Relaxed structures: Cs2HfF4Br2

Superlattices of Cs2HfF4Br2 and Rb2HfF4Br2 were built with (100) interfaces. Each has n planes of Cs and then n of Rb, and n was varied. Indices refer to the conventional cell of the ordered crystal (C2/m). Each stands free: its atoms and lattice relaxed, so the two kinds of layer share one in-plane lattice. The two pure crystals are given unstrained, in the same structure.

Cs2HfF4Br2 (C2/m), relaxed in r2SCAN (VASP):
{"group": "C2/m", "cell": {"a": 14.348, "b": 6.448, "c": 5.504, "beta": 92.05}, "sites": [["Br", "4i", 0.179, 0, 0.8841], ["Cs", "4i", 0.1333, 0.5, 0.592], ["F", "8j", 0.0271, 0.2213, 0.24], ["Hf", "2a", 0, 0, 0]]}

Cs2HfF4Br2 (C2/m), relaxed in PBEsol (GPAW):
{"group": "C2/m", "cell": {"a": 14.086, "b": 6.388, "c": 5.544, "beta": 92.2}, "sites": [["Br", "4i", 0.1811, 0, 0.88], ["Cs", "4i", 0.1336, 0.5, 0.6002], ["F", "8j", 0.029, 0.2249, 0.24], ["Hf", "2a", 0, 0, 0]]}

Cs2HfF4Br2 (C2/m), relaxed in HSE06 (VASP) (doubtful: it relaxed to a cell whose proportions differ from the given one's by over 8%):
{"group": "C2/m", "cell": {"a": 15.298, "b": 6.249, "c": 5.66, "beta": 90.54}, "sites": [["Br", "4i", 0.171, 0, 0.9059], ["Cs", "4i", 0.1294, 0.5, 0.5614], ["F", "8j", 0.019, 0.2265, 0.2372], ["Hf", "2a", 0, 0, 0]]}

CsRbHfF4Br2 (Cm), 1 + 1 superlattice, relaxed in PBEsol (GPAW):
{"group": "Cm", "cell": {"a": 13.824, "b": 6.299, "c": 5.462, "beta": 92.88}, "sites": [["Br", "2a", 0.1831, 0, 0.8816], ["Br", "2a", 0.3176, 0.5, 0.1408], ["Cs", "2a", 0.1372, 0.5, 0.6078], ["F", "4b", 0.0292, 0.231, 0.2376], ["F", "4b", 0.465, 0.2738, 0.753], ["Hf", "2a", 0.4984, 0.5, 0.9973], ["Rb", "2a", 0.3754, 0, 0.3914]]}

CsRbHfF4Br2 (Cm), 1 + 1 superlattice, relaxed in HSE06 (VASP) (doubtful: it relaxed to a cell whose proportions differ from the given one's by over 8%):
{"group": "Cm", "cell": {"a": 14.8, "b": 6.23, "c": 5.566, "beta": 92.41}, "sites": [["Br", "2a", 0.1726, 0, 0.9016], ["Br", "2a", 0.3246, 0.5, 0.1194], ["Cs", "2a", 0.1371, 0.5, 0.5755], ["F", "4b", 0.0218, 0.2293, 0.237], ["F", "4b", 0.4715, 0.2734, 0.7583], ["Hf", "2a", 0.4976, 0.5, 0.9983], ["Rb", "2a", 0.3815, 0, 0.4146]]}

CsRbHfF4Br2 (P2/m), 2 + 2 superlattice, relaxed in PBEsol (GPAW):
{"group": "P2/m", "cell": {"a": 5.477, "b": 6.224, "c": 14.15, "beta": 93.0}, "sites": [["Br", "2m", 0.0932, 0, 0.8168], ["Br", "2n", 0.1379, 0.5, 0.3232], ["Cs", "2n", 0.4027, 0.5, 0.8629], ["F", "4o", 0.2418, 0.2683, 0.532], ["F", "4o", 0.2459, 0.2303, 0.0249], ["Hf", "1a", 0, 0, 0], ["Hf", "1f", 0, 0.5, 0.5], ["Rb", "2m", 0.3952, 0, 0.3763]]}

CsRbHfF4Br2 (P2/m), 2 + 2 superlattice, relaxed in HSE06 (VASP) (doubtful: it relaxed to a cell whose proportions differ from the given one's by over 8%):
{"group": "P2/m", "cell": {"a": 5.57, "b": 6.182, "c": 14.947, "beta": 92.21}, "sites": [["Br", "2m", 0.0752, 0, 0.8241], ["Br", "2n", 0.1298, 0.5, 0.3304], ["Cs", "2n", 0.4306, 0.5, 0.8655], ["F", "4o", 0.2373, 0.2699, 0.5279], ["F", "4o", 0.2422, 0.2288, 0.0185], ["Hf", "1a", 0, 0, 0], ["Hf", "1f", 0, 0.5, 0.5], ["Rb", "2m", 0.4151, 0, 0.3799]]}

Rb2HfF4Br2 (C2/m), relaxed in PBEsol (GPAW):
{"group": "C2/m", "cell": {"a": 13.272, "b": 6.247, "c": 5.34, "beta": 92.89}, "sites": [["Br", "4i", 0.1875, 0, 0.8471], ["F", "8j", 0.0374, 0.2312, 0.2439], ["Hf", "2a", 0, 0, 0], ["Rb", "4i", 0.1301, 0.5, 0.62]]}

Rb2HfF4Br2 (C2/m), relaxed in HSE06 (VASP):
{"group": "C2/m", "cell": {"a": 13.986, "b": 6.222, "c": 5.439, "beta": 91.83}, "sites": [["Br", "4i", 0.181, 0, 0.8574], ["F", "8j", 0.0317, 0.2292, 0.2395], ["Hf", "2a", 0, 0, 0], ["Rb", "4i", 0.1277, 0.5, 0.5947]]}
